Relaxed structures from a DFT study of F on O's site in SiO2 (P3221)

They can include metastable forms and reference structures, such as a clean host or a free molecule. Learned potentials proposed many of the starting structures, and made any amorphous part.

A periodic cell (1 F, 47 O and 24 Si atoms, net moment 1 μB), relaxed in DD-RSH-CAM:
72
Lattice="-4.9196 -8.521 0 -9.8392 0 0 0 0 -10.8317" pbc="T T T"
O -7.09 -6.209 -10.155
O -11.955 -5.93 -10.186
O -9.646 -1.79 -10.144
O -4.689 -1.777 -10.127
O -9.567 -6.753 -9.701
O -4.544 -6.592 -9.67
O -2.244 -2.554 -9.737
O -7.165 -2.437 -9.735
Si -5.998 -7.278 -9.637
Si -10.975 -6.443 -9.037
Si -8.569 -2.189 -9.036
Si -3.625 -2.213 -9.026
O -11.539 -7.769 -8.364
O -9.019 -3.521 -8.298
O -4.139 -3.511 -8.26
O -6.362 -7.836 -8.187
O -8.455 -1.014 -7.963
O -3.417 -1.023 -7.99
O -10.841 -5.323 -7.916
F -6.013 -5.191 -7.806
Si -12.458 -8.444 -7.254
Si -7.423 -8.497 -7.208
Si -9.934 -4.228 -7.206
Si -5.065 -4.162 -7.152
O -8.358 -7.375 -6.582
O -13.369 -7.36 -6.535
O -10.875 -3.155 -6.505
O -6.034 -3.088 -6.513
O -9.021 -4.914 -6.098
O -4.187 -4.898 -6.057
O -6.622 -0.605 -6.141
O -1.706 -0.697 -6.035
Si -8.551 -6.285 -5.441
Si -3.677 -6.259 -5.398
Si -1.201 -2.047 -5.374
Si -6.139 -1.935 -5.424
O -4.691 -1.735 -4.805
O -12.111 -6.005 -4.695
O -7.185 -6.028 -4.668
O -9.648 -1.785 -4.657
O -9.653 -6.806 -4.416
O -4.725 -6.753 -4.303
O -2.267 -2.537 -4.297
O -7.156 -2.37 -4.281
Si -11.017 -6.518 -3.655
Si -3.699 -2.245 -3.671
Si -6.125 -6.514 -3.584
Si -8.566 -2.197 -3.567
O -11.517 -7.856 -2.954
O -4.239 -3.578 -2.998
O -6.617 -7.871 -2.915
O -8.978 -3.568 -2.876
O -3.608 -1.097 -2.579
O -10.782 -5.41 -2.54
O -8.463 -1.059 -2.456
O -5.971 -5.408 -2.445
Si -2.637 -0.077 -1.855
Si -12.406 -8.506 -1.802
Si -9.879 -4.331 -1.807
Si -5.054 -4.268 -1.817
O -8.459 -7.537 -1.092
O -13.273 -7.387 -1.077
O -10.842 -3.317 -1.064
O -5.966 -3.192 -1.083
O -4.032 -4.893 -0.767
O -1.73 -0.887 -0.839
O -8.938 -5.019 -0.724
O -6.544 -0.688 -0.73
Si -8.519 -6.371 -0.005
Si -13.372 -6.2 -0.014
Si -11.031 -2.135 -0.026
Si -6.091 -2.028 -0.004

A periodic cell (48 O and 24 Si atoms), relaxed in DD-RSH-CAM:
72
Lattice="-4.9196 -8.521 0 -9.8392 0 0 0 0 -10.8317" pbc="T T T"
Si -13.458 -6.313 -10.817
Si -8.532 -6.308 -10.824
Si -11.01 -2.064 -10.82
Si -6.078 -2.05 -10.825
O -12.034 -6.077 -10.15
O -7.112 -6.063 -10.148
O -9.596 -1.814 -10.134
O -4.665 -1.778 -10.142
O -9.573 -6.741 -9.699
O -4.658 -6.727 -9.682
O -7.125 -2.483 -9.704
O -2.219 -2.509 -9.704
Si -10.99 -6.493 -9.022
Si -6.082 -6.5 -9.013
Si -8.537 -2.226 -9.017
Si -3.631 -2.24 -9.02
O -11.452 -7.831 -8.298
O -6.567 -7.85 -8.326
O -9.004 -3.559 -8.285
O -4.153 -3.575 -8.328
O -5.984 -5.359 -7.903
O -10.883 -5.32 -7.95
O -8.417 -1.053 -7.945
O -3.491 -1.103 -7.912
Si -12.407 -8.507 -7.218
Si -9.96 -4.252 -7.217
Si -5.066 -4.257 -7.213
Si -2.572 -0.006 -7.218
O -13.317 -7.396 -6.536
O -8.411 -7.43 -6.526
O -10.889 -3.161 -6.528
O -5.992 -3.17 -6.513
O -9.076 -4.964 -6.1
O -4.145 -4.933 -6.103
O -6.605 -0.692 -6.095
O -1.66 -0.684 -6.099
Si -8.593 -6.311 -5.408
Si -3.665 -6.284 -5.413
Si -6.112 -2.034 -5.401
Si -1.183 -2.035 -5.409
O -12.13 -6.014 -4.659
O -7.216 -6.042 -4.661
O -9.614 -1.798 -4.709
O -4.699 -1.79 -4.713
O -4.75 -6.779 -4.358
O -9.676 -6.795 -4.344
O -7.151 -2.484 -4.281
O -2.239 -2.495 -4.309
Si -11.052 -6.517 -3.598
Si -6.124 -6.512 -3.604
Si -8.568 -2.253 -3.597
Si -3.644 -2.246 -3.608
O -11.55 -7.863 -2.912
O -6.59 -7.857 -2.894
O -9.05 -3.607 -2.914
O -4.125 -3.59 -2.909
O -10.865 -5.403 -2.475
O -5.945 -5.381 -2.497
O -8.456 -1.129 -2.474
O -3.507 -1.114 -2.495
Si -9.952 -4.293 -1.794
Si -5.027 -4.288 -1.797
Si -7.523 -0.036 -1.791
Si -2.584 -0.029 -1.79
O -13.36 -7.476 -1.071
O -8.425 -7.46 -1.088
O -10.879 -3.207 -1.092
O -5.948 -3.208 -1.079
O -9.016 -4.964 -0.693
O -4.093 -4.977 -0.705
O -6.574 -0.719 -0.709
O -1.663 -0.723 -0.69

A periodic cell (1 F, 47 O and 24 Si atoms, charge -1), relaxed in HSE06:
72
Lattice="-4.9196 -8.521 0 -9.8392 0 0 0 0 -10.8317" pbc="T T T"
Si -8.4 -6.217 -10.777
Si -10.994 -2.167 -10.826
Si -6.008 -2.006 -10.825
O -11.894 -6.127 -10.287
O -9.552 -1.934 -10.153
O -4.587 -1.66 -10.167
O -7.002 -5.801 -10.111
O -4.563 -6.688 -9.713
O -2.197 -2.677 -9.721
O -7.049 -2.52 -9.707
O -9.436 -6.71 -9.637
Si -10.923 -6.509 -9.059
Si -8.479 -2.301 -9.011
Si -3.61 -2.286 -9.02
Si -5.901 -6.161 -8.928
O -11.427 -7.868 -8.356
O -4.267 -3.605 -8.435
O -6.489 -7.559 -8.28
O -8.915 -3.658 -8.26
O -10.922 -5.326 -7.963
O -3.308 -1.075 -7.984
O -8.419 -1.095 -7.948
Si -5.339 -4.4 -7.354
Si -7.409 -8.4 -7.276
Si -12.431 -8.483 -7.247
Si -9.989 -4.253 -7.208
O -5.946 -2.93 -6.792
O -13.395 -7.353 -6.648
O -8.456 -7.401 -6.568
O -10.907 -3.06 -6.636
F -6.592 -5.195 -6.53
O -4.162 -4.85 -6.262
O -1.561 -0.533 -6.118
O -9.233 -4.944 -5.97
O -6.662 -0.576 -6.03
Si -3.749 -6.2 -5.533
Si -6.086 -1.997 -5.515
Si -1.133 -1.94 -5.477
Si -8.684 -6.342 -5.381
O -9.526 -1.774 -4.792
O -4.669 -1.724 -4.783
O -12.22 -5.958 -4.713
O -4.845 -6.722 -4.472
O -9.831 -6.967 -4.442
O -7.456 -6.152 -4.378
O -7.086 -2.581 -4.367
O -2.175 -2.401 -4.341
Si -11.164 -6.575 -3.672
Si -8.518 -2.344 -3.672
Si -3.616 -2.178 -3.663
Si -6.144 -6.532 -3.562
O -9.068 -3.724 -3.053
O -11.681 -7.942 -3.013
O -4.073 -3.568 -2.995
O -6.388 -7.937 -2.812
O -10.899 -5.499 -2.497
O -5.917 -5.368 -2.471
O -3.507 -1.048 -2.508
O -8.444 -1.292 -2.446
Si -9.96 -4.357 -1.868
Si -4.952 -4.257 -1.837
Si -7.577 -0.096 -1.812
Si -2.505 -0.034 -1.749
O -10.897 -3.237 -1.194
O -13.431 -7.504 -1.131
O -5.866 -3.151 -1.116
O -8.278 -7.395 -1.041
O -3.949 -4.929 -0.776
O -8.995 -4.934 -0.719
O -6.568 -0.67 -0.697
O -1.649 -0.776 -0.617
Si -13.385 -6.306 -0.045

A periodic cell (1 F, 47 O and 24 Si atoms, charge -1), relaxed in DD-RSH-CAM:
72
Lattice="-4.9196 -8.521 0 -9.8392 0 0 0 0 -10.8317" pbc="T T T"
Si -8.414 -6.25 -10.771
Si -11.009 -2.19 -10.824
Si -6.034 -2.053 -10.818
O -11.98 -6.113 -10.224
O -9.631 -1.938 -10.07
O -4.67 -1.694 -10.097
O -7.076 -5.813 -10.04
O -4.65 -6.669 -9.773
O -2.277 -2.645 -9.788
O -7.13 -2.515 -9.76
O -9.514 -6.69 -9.7
Si -10.952 -6.462 -9.06
Si -8.501 -2.266 -9.001
Si -3.635 -2.281 -9.012
Si -5.933 -6.16 -8.922
O -4.228 -3.598 -8.396
O -11.428 -7.779 -8.304
O -6.497 -7.539 -8.255
O -8.901 -3.579 -8.196
O -10.871 -5.26 -8.02
O -3.283 -1.063 -8.022
O -8.361 -1.044 -7.994
Si -7.393 -8.421 -7.287
Si -5.293 -4.403 -7.337
Si -12.402 -8.469 -7.243
Si -9.958 -4.246 -7.203
O -5.877 -2.953 -6.756
O -13.369 -7.399 -6.591
O -10.881 -3.117 -6.57
O -8.414 -7.453 -6.533
F -6.52 -5.174 -6.502
O -4.129 -4.911 -6.29
O -1.543 -0.597 -6.185
O -6.631 -0.611 -6.078
O -9.195 -5.004 -6.037
Si -3.755 -6.232 -5.523
Si -6.103 -2.01 -5.519
Si -1.167 -1.965 -5.477
Si -8.677 -6.37 -5.4
O -12.262 -6.005 -4.672
O -9.614 -1.785 -4.735
O -4.758 -1.727 -4.7
O -9.856 -6.929 -4.485
O -4.886 -6.705 -4.503
O -7.173 -2.566 -4.452
O -7.475 -6.172 -4.392
O -2.263 -2.365 -4.397
Si -11.15 -6.544 -3.675
Si -8.539 -2.304 -3.685
Si -6.158 -6.494 -3.585
Si -3.646 -2.14 -3.649
O -9.035 -3.647 -2.993
O -11.609 -7.869 -2.937
O -4.061 -3.496 -2.929
O -6.395 -7.85 -2.778
O -10.847 -5.432 -2.572
O -5.901 -5.301 -2.56
O -8.389 -1.215 -2.53
O -3.464 -0.998 -2.542
Si -9.914 -4.356 -1.87
Si -4.938 -4.262 -1.846
Si -7.522 -0.092 -1.816
Si -2.467 -0.03 -1.75
O -13.365 -7.564 -1.067
O -10.831 -3.299 -1.119
O -8.217 -7.461 -0.954
O -5.833 -3.222 -1.047
O -3.96 -5.019 -0.853
O -8.955 -5.018 -0.791
O -6.545 -0.756 -0.753
O -1.594 -0.844 -0.708
Si -13.416 -6.336 -0.046
